BiMnMoO6 (C2)

The starting structure is that of BiSbWO6 (C2), with Sb replaced by Mn, and W replaced by Mo.

Method
VASP relaxed the atoms and the lattice in PBE+U, with PBE PAW potentials (O, Mn_pv, Mo_pv, Bi), a 520 eV cutoff, Gaussian smearing of 0.05 eV, U = 3.9 eV on Mn d, U = 4.38 eV on Mo d and 4×4×4 k-points along the computed cell's own vectors. r2SCAN was run once at that geometry, with no U, from the same starting spins. The spins are collinear and spin–orbit coupling is left out, so no moment has an orbital part. An atom's moment is the part within a sphere round it, so the atoms' moments needn't add up to the cell's. In a test, such moments on V to Ni lay typically 0.2 to 0.4 μB from measured ordered moments. In a test, a search of spin orders like the one below ended with antiparallel spins for three in four known antiferromagnets, and with parallel ones for seven in eight ferromagnets.

Computing times, on virtual CPUs of a shared Intel Xeon server
Method | k-points | Work | Runs | Total CPU time
PBE+U (VASP) | 4×4×4 | 1 cell of 18 atoms, relaxed | 5 | 1.8 h
r2SCAN (VASP) | 4×4×4 | 1 cell of 18 atoms, fixed geometry | 1 | 53 min
A total includes any relaxation, mostly from another method's geometry, and further runs for band edges, spin states, other properties or references, whose cells and meshes can differ.

A machine-learned potential finds that the relaxed structure, once disturbed, distorts and gains about 34 meV per atom or more. The PBE+U formation energy is against the pure elements, each relaxed by the same method but with no U on Mn or Mo. It includes the fitted corrections of Wang et al. (2021) that the Materials Project uses: −0.687 eV for each O, −1.668 eV for each Mn and −3.202 eV for each Mo. In a test on known compounds, such values lay typically 0.05 eV per atom from measured enthalpies, and over 0.18 in one case of ten. It doesn't show whether the crystal is stable against other compounds.

Structure
The crystal is monoclinic, C2 (No. 5), with a = 16.398 Å, b = 5.509 Å, c = 5.554 Å, β = 96.2°. These and the sites are of the conventional cell, and the computed one has 18 atoms.

Element | Site | Position | Spin moment in PBE+U (μB) | Spin moment in r2SCAN (μB)
O | 4c | 0.2527, 0.7372, 0.1745 | 0.02 | 0.05
O | 4c | 0.2458, 0.2436, 0.3482 | −0.10 | −0.06
O | 4c | 0.0291, 0.3195, 0.7464 | 0.00 | 0.00
O | 4c | 0.4647, 0.3108, 0.2099 | 0.00 | 0.01
O | 4c | 0.3982, 0.1315, 0.5747 | −0.02 | 0.00
O | 4c | 0.1052, 0.0690, 0.1717 | −0.03 | −0.01
Mn | 4c | 0.3130, 0.4183, 0.5891 | 3.93 | 3.77
Mo | 2b | 0, 0.5261, 1/2 | 0.05 | 0.04
Mo | 2a | 0, 0.0089, 0 | 0.03 | 0.03
Bi | 4c | 0.1701, 0.4346, 0.0471 | 0.03 | 0.04

Results
Property | Method and value
Net spin moment of the 18-atom cell | PBE+U gives 8.00 μB, r2SCAN gives 7.99 μB
Formation energy | PBE+U gives −1.876 eV/atom
Volume | PBE+U gives 13.85 Å³ per atom

In PBE+U the state given has parallel spins, and a gap at the computed k-points. Its spins started with sizes of 5 μB on Mn and 1 μB on Mo. The crystal was first relaxed from a start with parallel spins, and one other pattern of signs was then tried at that geometry. The first state is the one given. The other had antiparallel spins that cancel, and lay 46 meV per atom of Mn above it. An order that wasn't tried may lie lower. The relaxation kept the symmetry of the atoms and their starting spins. Any distortions of under 0.02 Å were then averaged out.